Relaxed structures: Cd5HgSe6

In Cd5HgSe6, one Cd atom in 15 (site 4 of 5) was replaced by Al, Cu or Zn. All runs used one cell of 36 atoms, in which the atoms and the lattice relaxed.

Cd5HgSe6 (Cm), relaxed in r2SCAN:
{"group": "Cm", "cell": {"a": 16.052, "b": 4.347, "c": 10.338, "beta": 105.36}, "sites": [["Cd", "2a", 0.111, 0, 0.2214], ["Cd", "2a", 0.2224, 0.5, 0.9448], ["Cd", "2a", 0.278, 0.5, 0.5561], ["Cd", "2a", 0.3891, 0, 0.2777], ["Cd", "2a", 0.4437, 0, 0.8894], ["Hg", "2a", 0.056, 0, 0.6106], ["Se", "2a", 0.0142, 0.5, 0.1527], ["Se", "2a", 0.0695, 0.5, 0.7658], ["Se", "2a", 0.1818, 0, 0.4846], ["Se", "2a", 0.2365, 0, 0.0968], ["Se", "2a", 0.3473, 0.5, 0.8193], ["Se", "2a", 0.4022, 0.5, 0.4291]]}

Cd5HgSe6 (Cm), relaxed in r2SCAN+D4:
{"group": "Cm", "cell": {"a": 15.992, "b": 4.329, "c": 10.299, "beta": 105.38}, "sites": [["Cd", "2a", 0.111, 0, 0.2213], ["Cd", "2a", 0.2224, 0.5, 0.9448], ["Cd", "2a", 0.278, 0.5, 0.5562], ["Cd", "2a", 0.3891, 0, 0.2777], ["Cd", "2a", 0.4437, 0, 0.8894], ["Hg", "2a", 0.0561, 0, 0.6105], ["Se", "2a", 0.0142, 0.5, 0.1527], ["Se", "2a", 0.0695, 0.5, 0.7658], ["Se", "2a", 0.1818, 0, 0.4845], ["Se", "2a", 0.2365, 0, 0.0968], ["Se", "2a", 0.3472, 0.5, 0.8194], ["Se", "2a", 0.4022, 0.5, 0.4291]]}

Al substituting for Cd (site 4 of 5) in Cd5HgSe6 (Cm), 1 in 15, relaxed in r2SCAN:
36
Lattice="-2.7727 0 9.9787 -8.0265 -6.5031 0.0324 8.0265 -6.5031 -0.0324" pbc="T T T"
Se -4.487 -6.485 0.95
Se 3.54 -4.353 0.917
Se 3.485 -8.671 0.973
Se -0.212 -2.168 1.322
Se -0.226 -10.846 1.541
Se -0.226 -6.496 1.541
Cd 1.135 -8.671 2.226
Cd -6.827 -6.481 2.207
Cd 1.2 -4.358 2.175
Cd -2.543 -2.168 2.725
Cd -2.575 -10.841 2.798
Cd -2.575 -6.501 2.798
Se 5.28 -6.532 4.234
Se -2.748 -8.671 4.294
Se -2.746 -4.307 4.266
Se 1.564 -8.671 4.842
Se 1.591 -4.34 4.82
Se -6.436 -6.499 4.852
Cd -5.076 -8.671 5.546
Cd 2.957 -6.529 5.506
Cd -5.069 -4.31 5.538
Hg -0.783 -8.671 6.129
Hg -8.807 -6.481 6.12
Hg -0.78 -4.357 6.088
Se -1.011 -10.843 7.667
Se -1.011 -6.498 7.667
Se -1.241 -2.168 7.738
Se -4.783 -8.671 8.194
Se 3.409 -6.681 8.204
Se -4.618 -4.158 8.237
Cd -3.361 -10.835 8.899
Cd -3.361 -6.507 8.899
Al -3.355 -2.168 8.893
Cd -7.156 -8.671 9.435
Cd 0.975 -6.549 9.412
Cd -7.052 -4.289 9.444

Al substituting for Cd (site 4 of 5) in Cd5HgSe6 (Cm), 1 in 15, relaxed in PBEsol:
36
Lattice="-2.6837 0 9.889 -7.9219 -6.4711 -0.0105 7.9219 -6.4711 0.0105" pbc="T T T"
Se -4.421 -6.455 0.921
Se 3.501 -4.33 0.931
Se 3.455 -8.628 0.978
Se -0.194 -2.157 1.324
Se -0.208 -10.789 1.521
Se -0.208 -6.467 1.521
Cd 1.121 -8.628 2.219
Cd -6.748 -6.451 2.168
Cd 1.174 -4.335 2.178
Cd -2.51 -2.157 2.698
Cd -2.538 -10.784 2.761
Cd -2.538 -6.472 2.761
Se -2.695 -8.628 4.244
Se 5.241 -6.494 4.227
Se -2.681 -4.291 4.217
Se 1.573 -8.628 4.808
Se -6.334 -6.469 4.787
Se 1.588 -4.316 4.797
Cd -5.006 -8.628 5.489
Cd 2.928 -6.493 5.484
Cd -4.994 -4.292 5.474
Hg -8.691 -6.446 6.038
Hg -0.769 -4.339 6.048
Hg -0.771 -8.628 6.069
Se -0.927 -10.786 7.596
Se -0.927 -6.471 7.596
Se -1.122 -2.157 7.645
Se -4.649 -8.628 8.102
Se 3.418 -6.628 8.145
Se -4.504 -4.157 8.135
Cd -3.268 -10.785 8.814
Cd -3.268 -6.472 8.814
Al -3.258 -2.157 8.802
Cd -6.992 -8.628 9.34
Cd -6.903 -4.275 9.345
Cd 1.019 -6.51 9.356

Al substituting for Cd (site 4 of 5) in Cd5HgSe6 (Cm), 1 in 15, relaxed in r2SCAN+D4:
36
Lattice="-2.7675 0 9.9413 -7.9981 -6.4756 0.036 7.9981 -6.4756 -0.036" pbc="T T T"
Se -4.471 -6.458 0.947
Se 3.527 -4.335 0.911
Se 3.47 -8.634 0.969
Se -0.211 -2.159 1.319
Se -0.229 -10.801 1.535
Se -0.229 -6.467 1.535
Cd 1.127 -8.634 2.216
Cd -6.802 -6.455 2.2
Cd 1.196 -4.338 2.164
Cd -2.532 -2.159 2.714
Cd -2.567 -10.796 2.79
Cd -2.567 -6.472 2.79
Se 5.26 -6.505 4.217
Se -2.735 -8.634 4.281
Se -2.738 -4.287 4.253
Se 1.558 -8.634 4.823
Se -6.413 -6.472 4.835
Se 1.586 -4.321 4.799
Cd -5.055 -8.634 5.525
Cd 2.947 -6.5 5.485
Cd -5.051 -4.293 5.521
Hg -0.776 -8.634 6.11
Hg -8.771 -6.458 6.1
Hg -0.773 -4.334 6.064
Se -1.017 -10.8 7.638
Se -1.017 -6.468 7.638
Se -1.244 -2.159 7.706
Se -4.775 -8.634 8.164
Se 3.389 -6.651 8.171
Se -4.609 -4.142 8.207
Cd -3.359 -10.789 8.865
Cd -3.359 -6.48 8.865
Al -3.35 -2.159 8.861
Cd -7.139 -8.634 9.399
Cd 0.966 -6.522 9.373
Cd -7.032 -4.27 9.409

Cu substituting for Cd (site 4 of 5) in Cd5HgSe6 (Cm), 1 in 15, spin-polarized, relaxed in r2SCAN:
36
Lattice="-2.735 0 9.9108 -7.9833 -6.4691 0.0141 7.9833 -6.4691 -0.0141" pbc="T T T"
Se 3.505 -4.325 0.94
Se 3.498 -8.626 0.957
Se -4.478 -6.457 0.954
Se -0.222 -2.156 1.31
Se -0.202 -10.787 1.509
Se -0.202 -6.464 1.509
Cd 1.161 -8.626 2.19
Cd -6.848 -6.513 2.171
Cd 1.135 -4.269 2.157
Cd -2.479 -2.156 2.704
Cd -2.537 -10.79 2.757
Cd -2.537 -6.461 2.757
Se 5.257 -6.488 4.245
Se -2.743 -8.626 4.261
Se -2.726 -4.294 4.26
Se 1.573 -8.626 4.804
Se -6.42 -6.458 4.811
Se 1.563 -4.324 4.797
Cd -5.076 -8.626 5.518
Cd 2.94 -6.484 5.56
Cd -5.043 -4.298 5.574
Hg -0.776 -8.626 6.063
Hg -8.755 -6.548 6.111
Hg -0.772 -4.234 6.097
Se -0.974 -10.796 7.592
Se -0.974 -6.455 7.592
Se -1.171 -2.156 7.698
Se -4.691 -8.626 8.134
Se 3.409 -6.634 8.161
Se -4.574 -4.148 8.175
Cd -3.349 -10.837 8.8
Cd -3.349 -6.414 8.8
Cu -3.329 -2.156 8.811
Cd -7.061 -8.626 9.345
Cd 1.034 -6.488 9.33
Cd -6.949 -4.294 9.344

Cu substituting for Cd (site 4 of 5) in Cd5HgSe6 (Cm), 1 in 15, spin-polarized, relaxed in PBEsol:
36
Lattice="-2.7105 0 9.8238 -7.915 -6.4129 0.013 7.915 -6.4129 -0.013" pbc="T T T"
Se 3.471 -8.551 0.947
Se -4.441 -6.402 0.945
Se 3.474 -4.287 0.932
Se -0.22 -2.138 1.29
Se -0.2 -10.694 1.497
Se -0.2 -6.407 1.497
Cd 1.125 -4.228 2.141
Cd 1.153 -8.551 2.17
Cd -6.79 -6.461 2.154
Cd -2.516 -10.697 2.732
Cd -2.516 -6.404 2.732
Cd -2.453 -2.138 2.678
Se -2.717 -8.551 4.224
Se 5.214 -6.432 4.21
Se -2.701 -4.256 4.223
Se 1.558 -8.55 4.764
Se -6.368 -6.402 4.77
Se 1.547 -4.286 4.757
Cd -5.033 -8.55 5.468
Cd 2.916 -6.425 5.512
Cd -4.999 -4.264 5.525
Hg -0.77 -8.551 6.012
Hg -0.766 -4.198 6.047
Hg -8.681 -6.491 6.06
Se -0.965 -10.703 7.527
Se -0.965 -6.398 7.527
Se -1.168 -2.138 7.635
Se -4.65 -8.55 8.062
Se 3.387 -6.583 8.089
Se -4.528 -4.105 8.102
Cd -3.323 -10.744 8.722
Cd -3.323 -6.357 8.722
Cu -3.299 -2.138 8.734
Cd 1.031 -6.429 9.245
Cd -7.001 -8.551 9.258
Cd -6.884 -4.259 9.258

Cu substituting for Cd (site 4 of 5) in Cd5HgSe6 (Cm), 1 in 15, spin-polarized, relaxed in r2SCAN+D4:
36
Lattice="-2.724 0 9.874 -7.9523 -6.4405 0.0136 7.9523 -6.4405 -0.0136" pbc="T T T"
Se 3.492 -4.306 0.938
Se 3.485 -8.587 0.955
Se -4.461 -6.428 0.952
Se -0.221 -2.147 1.304
Se -0.202 -10.74 1.502
Se -0.202 -6.434 1.502
Cd 1.131 -4.248 2.15
Cd 1.156 -8.587 2.18
Cd -6.821 -6.486 2.163
Cd -2.526 -10.743 2.748
Cd -2.526 -6.432 2.748
Cd -2.467 -2.147 2.694
Se -2.731 -8.587 4.246
Se 5.237 -6.46 4.232
Se -2.715 -4.274 4.245
Se 1.567 -8.587 4.784
Se -6.395 -6.429 4.792
Se 1.558 -4.305 4.778
Cd -5.055 -8.587 5.498
Cd 2.929 -6.455 5.54
Cd -5.023 -4.28 5.554
Hg -0.77 -8.587 6.04
Hg -8.718 -6.522 6.088
Hg -0.766 -4.212 6.074
Se -0.971 -10.75 7.564
Se -0.971 -6.425 7.564
Se -1.168 -2.147 7.673
Se -4.674 -8.587 8.104
Se 3.395 -6.607 8.13
Se -4.557 -4.127 8.144
Cd -3.337 -10.79 8.765
Cd -3.337 -6.385 8.765
Cu -3.316 -2.147 8.778
Cd -7.034 -8.587 9.311
Cd 1.03 -6.459 9.294
Cd -6.922 -4.275 9.308

Zn substituting for Cd (site 4 of 5) in Cd5HgSe6 (Cm), 1 in 15, relaxed in r2SCAN:
36
Lattice="-2.7277 0 9.9288 -7.9935 -6.4896 0.0054 7.9935 -6.4896 -0.0054" pbc="T T T"
Se 3.519 -4.34 0.946
Se 3.505 -8.653 0.965
Se -4.475 -6.476 0.952
Se -0.201 -2.163 1.354
Se -0.198 -10.818 1.518
Se -0.198 -6.487 1.518
Cd 1.161 -8.653 2.202
Cd -6.835 -6.507 2.181
Cd 1.158 -4.309 2.175
Cd -2.496 -2.163 2.711
Cd -2.538 -10.818 2.763
Cd -2.538 -6.488 2.763
Se 5.264 -6.506 4.247
Se -2.746 -8.653 4.267
Se -2.73 -4.31 4.253
Se 1.577 -8.653 4.816
Se -6.425 -6.483 4.819
Se 1.568 -4.333 4.813
Cd -5.08 -8.653 5.529
Cd 2.939 -6.503 5.544
Cd -5.054 -4.313 5.549
Hg -0.781 -8.653 6.07
Hg -8.784 -6.518 6.096
Hg -0.79 -4.298 6.09
Se -0.961 -10.82 7.614
Se -0.961 -6.486 7.614
Se -1.113 -2.163 7.676
Se -4.69 -8.653 8.148
Se 3.41 -6.618 8.165
Se -4.583 -4.198 8.171
Cd -3.329 -10.845 8.828
Cd -3.329 -6.46 8.828
Zn -3.317 -2.163 8.827
Cd -7.054 -8.653 9.376
Cd 1.032 -6.512 9.365
Cd -6.961 -4.304 9.371

Zn substituting for Cd (site 4 of 5) in Cd5HgSe6 (Cm), 1 in 15, relaxed in PBEsol:
36
Lattice="-2.7063 0 9.8452 -7.9288 -6.4348 0.0059 7.9288 -6.4348 -0.0059" pbc="T T T"
Se -4.44 -6.422 0.943
Se 3.489 -4.303 0.937
Se 3.476 -8.58 0.956
Se -0.198 -2.145 1.346
Se -0.197 -10.727 1.506
Se -0.197 -6.432 1.506
Cd 1.152 -8.58 2.185
Cd -6.779 -6.452 2.164
Cd 1.15 -4.273 2.159
Cd -2.52 -10.726 2.738
Cd -2.52 -6.433 2.738
Cd -2.476 -2.145 2.687
Se -2.723 -8.58 4.232
Se 5.222 -6.451 4.211
Se -2.707 -4.273 4.217
Se 1.56 -8.58 4.777
Se -6.376 -6.428 4.779
Se 1.553 -4.297 4.774
Cd -5.04 -8.58 5.48
Cd 2.915 -6.447 5.492
Cd -5.014 -4.277 5.498
Hg -0.779 -8.58 6.024
Hg -8.714 -6.46 6.046
Hg -0.786 -4.265 6.04
Se -0.954 -10.729 7.551
Se -0.954 -6.431 7.551
Se -1.099 -2.145 7.608
Se -4.651 -8.58 8.078
Se 3.381 -6.558 8.093
Se -4.548 -4.166 8.099
Cd -3.304 -10.753 8.756
Cd -3.304 -6.407 8.756
Zn -3.29 -2.145 8.752
Cd -6.994 -8.58 9.297
Cd 1.025 -6.456 9.286
Cd -6.904 -4.269 9.292

Zn substituting for Cd (site 4 of 5) in Cd5HgSe6 (Cm), 1 in 15, relaxed in r2SCAN+D4:
36
Lattice="-2.719 0 9.8899 -7.9632 -6.4635 0.0066 7.9632 -6.4635 -0.0066" pbc="T T T"
Se -4.458 -6.45 0.949
Se 3.505 -4.323 0.942
Se 3.491 -8.618 0.961
Se -0.2 -2.155 1.348
Se -0.198 -10.775 1.512
Se -0.198 -6.461 1.512
Cd 1.156 -8.618 2.192
Cd -6.809 -6.481 2.173
Cd 1.154 -4.292 2.166
Cd -2.485 -2.155 2.7
Cd -2.529 -10.774 2.752
Cd -2.529 -6.462 2.752
Se 5.243 -6.48 4.23
Se -2.721 -4.292 4.237
Se -2.737 -8.618 4.252
Se 1.571 -8.618 4.796
Se -6.402 -6.457 4.8
Se 1.562 -4.316 4.794
Cd -5.062 -8.618 5.508
Cd 2.927 -6.476 5.522
Cd -5.036 -4.296 5.529
Hg -0.777 -8.618 6.046
Hg -8.75 -6.492 6.073
Hg -0.787 -4.28 6.066
Se -0.959 -10.776 7.584
Se -0.959 -6.46 7.584
Se -1.112 -2.155 7.647
Se -4.675 -8.618 8.117
Se 3.396 -6.592 8.133
Se -4.567 -4.181 8.14
Cd -3.319 -10.802 8.793
Cd -3.319 -6.435 8.793
Zn -3.306 -2.155 8.792
Cd -7.03 -8.618 9.34
Cd 1.028 -6.485 9.327
Cd -6.935 -4.287 9.334
